Relaxed structures: Nb4RhPt3

In Nb4RhPt3, one Nb atom in 16 (next to 4 Nb and 8 Pt) was replaced by Ti or Zr. All runs used one cell of 32 atoms, in which the atoms and the lattice relaxed.

Nb4RhPt3 (P4/mmm), relaxed in PBEsol:
{"group": "P4/mmm", "cell": {"a": 2.792, "c": 16.134}, "sites": [["Nb", "2g", 0, 0, 0.1196], ["Nb", "2g", 0, 0, 0.3733], ["Pt", "1d", 0.5, 0.5, 0.5], ["Pt", "2h", 0.5, 0.5, 0.2483], ["Rh", "1c", 0.5, 0.5, 0]]}

Nb4RhPt3 (P4/mmm), relaxed in HSE06:
{"group": "P4/mmm", "cell": {"a": 2.792, "c": 16.234}, "sites": [["Nb", "2g", 0, 0, 0.119], ["Nb", "2g", 0, 0, 0.3732], ["Pt", "1d", 0.5, 0.5, 0.5], ["Pt", "2h", 0.5, 0.5, 0.2486], ["Rh", "1c", 0.5, 0.5, 0]]}

Ti substituting for Nb (next to 4 Nb and 8 Pt) in Nb4RhPt3 (P4/mmm), 1 in 16, relaxed in r2SCAN:
{"group": "I4mm", "cell": {"a": 5.613, "c": 32.435}, "sites": [["Nb", "2a", 0, 0, 0.06], ["Nb", "2a", 0, 0, 0.313], ["Nb", "2a", 0, 0, 0.44], ["Nb", "2a", 0, 0, 0.5608], ["Nb", "2a", 0, 0, 0.6866], ["Nb", "2a", 0, 0, 0.8125], ["Nb", "2a", 0, 0, 0.9402], ["Nb", "4b", 0, 0.5, 0.0599], ["Nb", "4b", 0, 0.5, 0.1867], ["Nb", "4b", 0, 0.5, 0.3132], ["Nb", "4b", 0, 0.5, 0.4403], ["Pt", "8c", 0.2491, 0.2491, 0.1244], ["Pt", "8c", 0.2495, 0.2495, 0.2496], ["Pt", "8c", 0.2498, 0.2498, 0.8757], ["Rh", "8c", 0.2497, 0.2497, 0.5001], ["Ti", "2a", 0, 0, 0.1868]]}

Ti substituting for Nb (next to 4 Nb and 8 Pt) in Nb4RhPt3 (P4/mmm), 1 in 16, relaxed in PBEsol:
{"group": "I4mm", "cell": {"a": 5.578, "c": 32.21}, "sites": [["Nb", "2a", 0, 0, 0.06], ["Nb", "2a", 0, 0, 0.313], ["Nb", "2a", 0, 0, 0.44], ["Nb", "2a", 0, 0, 0.5608], ["Nb", "2a", 0, 0, 0.6866], ["Nb", "2a", 0, 0, 0.8126], ["Nb", "2a", 0, 0, 0.9403], ["Nb", "4b", 0, 0.5, 0.06], ["Nb", "4b", 0, 0.5, 0.1867], ["Nb", "4b", 0, 0.5, 0.3132], ["Nb", "4b", 0, 0.5, 0.4402], ["Pt", "8c", 0.2492, 0.2492, 0.1244], ["Pt", "8c", 0.2496, 0.2496, 0.2496], ["Pt", "8c", 0.2498, 0.2498, 0.8758], ["Rh", "8c", 0.2497, 0.2497, 0.5001], ["Ti", "2a", 0, 0, 0.1868]]}

Ti substituting for Nb (next to 4 Nb and 8 Pt) in Nb4RhPt3 (P4/mmm), 1 in 16, relaxed in HSE06:
{"group": "I4mm", "cell": {"a": 5.579, "c": 32.4}, "sites": [["Nb", "2a", 0, 0, 0.0598], ["Nb", "2a", 0, 0, 0.313], ["Nb", "2a", 0, 0, 0.4403], ["Nb", "2a", 0, 0, 0.5606], ["Nb", "2a", 0, 0, 0.6865], ["Nb", "2a", 0, 0, 0.8126], ["Nb", "2a", 0, 0, 0.9404], ["Nb", "4b", 0, 0.5, 0.0596], ["Nb", "4b", 0, 0.5, 0.1866], ["Nb", "4b", 0, 0.5, 0.3133], ["Nb", "4b", 0, 0.5, 0.4406], ["Pt", "8c", 0.2492, 0.2492, 0.1244], ["Pt", "8c", 0.2497, 0.2497, 0.2497], ["Pt", "8c", 0.2499, 0.2499, 0.8757], ["Rh", "8c", 0.2497, 0.2497, 0.5001], ["Ti", "2a", 0, 0, 0.1868]]}

Zr substituting for Nb (next to 4 Nb and 8 Pt) in Nb4RhPt3 (P4/mmm), 1 in 16, relaxed in r2SCAN:
{"group": "I4mm", "cell": {"a": 5.633, "c": 32.512}, "sites": [["Nb", "2a", 0, 0, 0.0601], ["Nb", "2a", 0, 0, 0.3131], ["Nb", "2a", 0, 0, 0.4403], ["Nb", "2a", 0, 0, 0.5594], ["Nb", "2a", 0, 0, 0.6867], ["Nb", "2a", 0, 0, 0.8138], ["Nb", "2a", 0, 0, 0.94], ["Nb", "4b", 0, 0.5, 0.0594], ["Nb", "4b", 0, 0.5, 0.1866], ["Nb", "4b", 0, 0.5, 0.3137], ["Nb", "4b", 0, 0.5, 0.4402], ["Pt", "8c", 0.248, 0.248, 0.7508], ["Pt", "8c", 0.2481, 0.2481, 0.6233], ["Pt", "8c", 0.2497, 0.2497, 0.3761], ["Rh", "8c", 0.2497, 0.2497, 0.9998], ["Zr", "2a", 0, 0, 0.1868]]}

Zr substituting for Nb (next to 4 Nb and 8 Pt) in Nb4RhPt3 (P4/mmm), 1 in 16, relaxed in PBEsol:
{"group": "I4mm", "cell": {"a": 5.597, "c": 32.287}, "sites": [["Nb", "2a", 0, 0, 0.0601], ["Nb", "2a", 0, 0, 0.3131], ["Nb", "2a", 0, 0, 0.4403], ["Nb", "2a", 0, 0, 0.5594], ["Nb", "2a", 0, 0, 0.6867], ["Nb", "2a", 0, 0, 0.8138], ["Nb", "2a", 0, 0, 0.94], ["Nb", "4b", 0, 0.5, 0.0595], ["Nb", "4b", 0, 0.5, 0.1866], ["Nb", "4b", 0, 0.5, 0.3137], ["Nb", "4b", 0, 0.5, 0.4402], ["Pt", "8c", 0.2481, 0.2481, 0.7508], ["Pt", "8c", 0.2482, 0.2482, 0.6233], ["Pt", "8c", 0.2497, 0.2497, 0.3761], ["Rh", "8c", 0.2497, 0.2497, 0.9998], ["Zr", "2a", 0, 0, 0.1868]]}

Zr substituting for Nb (next to 4 Nb and 8 Pt) in Nb4RhPt3 (P4/mmm), 1 in 16, relaxed in HSE06:
{"group": "I4mm", "cell": {"a": 5.599, "c": 32.475}, "sites": [["Nb", "2a", 0, 0, 0.0598], ["Nb", "2a", 0, 0, 0.3132], ["Nb", "2a", 0, 0, 0.4405], ["Nb", "2a", 0, 0, 0.5592], ["Nb", "2a", 0, 0, 0.6866], ["Nb", "2a", 0, 0, 0.8139], ["Nb", "2a", 0, 0, 0.9403], ["Nb", "4b", 0, 0.5, 0.0592], ["Nb", "4b", 0, 0.5, 0.1866], ["Nb", "4b", 0, 0.5, 0.3138], ["Nb", "4b", 0, 0.5, 0.4404], ["Pt", "8c", 0.2481, 0.2481, 0.7509], ["Pt", "8c", 0.2482, 0.2482, 0.6233], ["Pt", "8c", 0.2497, 0.2497, 0.376], ["Rh", "8c", 0.2498, 0.2498, 0.9998], ["Zr", "2a", 0, 0, 0.1868]]}
